Computed properties of TaW3Ge4Si4 (Cm)

TaW3Ge4Si4 was modelled from WGeSi (Cm; itself made from WSi2 by substitution) by replacing 25% of the W by Ta in an ordered pattern.

How was it computed?
Our DFT code relaxed the cell in r2SCAN, with our DFT code's soft PAW datasets, plane waves to 500 eV, Gaussian smearing of 0.1 eV. A copy was also relaxed with PBEsol (our DFT code) and the machine-learned potential MACE-MPA-0.

Computing times, on virtual CPUs of a shared Intel Xeon (Granite Rapids) server
Method | k-points | One run
r2SCAN (our DFT code) | 11×11×3 | 2.5 min on 6 CPUs
r2SCAN (VASP) | 11×11×3 | not given
PBEsol (our DFT code) | 11×11×3 | 4.1 min on 2 CPUs
LAK (VASP) | 11×11×3 | not given
MACE-MPA-0 | n/a | under 1 s on 1 CPU
One run is the wall time to compute the 12-atom cell from scratch, at fixed geometry with those k-points, plus any analysis of its bands, orbitals and charges, which differs between methods.

The density of states is a broadened average over interpolated bands, and can be 20% or more from the value at the Fermi level itself.

Where are the atoms?
The crystal is monoclinic (Cm). Its primitive cell in fractional coordinates:
a, b, c = 4.65, 4.65, 12.753 Å; α, β, γ = 105.94°, 105.94°, 41.22°
Si 0.7565 0.7565 0.4215
Si 0.2479 0.2479 0.5844
Si 0.9987 0.9987 0.6619
Si 0.2493 0.2493 0.9093
Ge 0.7484 0.7484 0.0835
Ge 0.5053 0.5053 0.1693
Ge 0.0023 0.0023 0.3393
Ge 0.496 0.496 0.8283
Ta 0.9968 0.9968 0.9966
W 0.2534 0.2534 0.2583
W 0.5005 0.5005 0.5043
W 0.7449 0.7449 0.7434

What does the calculation predict?
Formation energy (eV/atom): r2SCAN gives −0.120, PBEsol gives −0.268, MACE-MPA-0 gives −0.168
Volume per atom (Å³): r2SCAN gives 14.47, PBEsol gives 14.36, MACE-MPA-0 gives 14.61
Bulk modulus (GPa): MACE-MPA-0 gives 212
Density of states within 0.4 eV of E_F (states/eV per atom): r2SCAN gives 0.22, PBEsol gives 0.24

It has no band gap in r2SCAN, and the states at the Fermi level are mainly W d and Ta d.

What is known of its stability?
At 0 K, MACE-MPA-0 finds no imaginary vibration in a supercell of 48 atoms. Its r2SCAN energy of mixing from WGeSi and TaGeSi in the Cm structure is −6 meV/atom.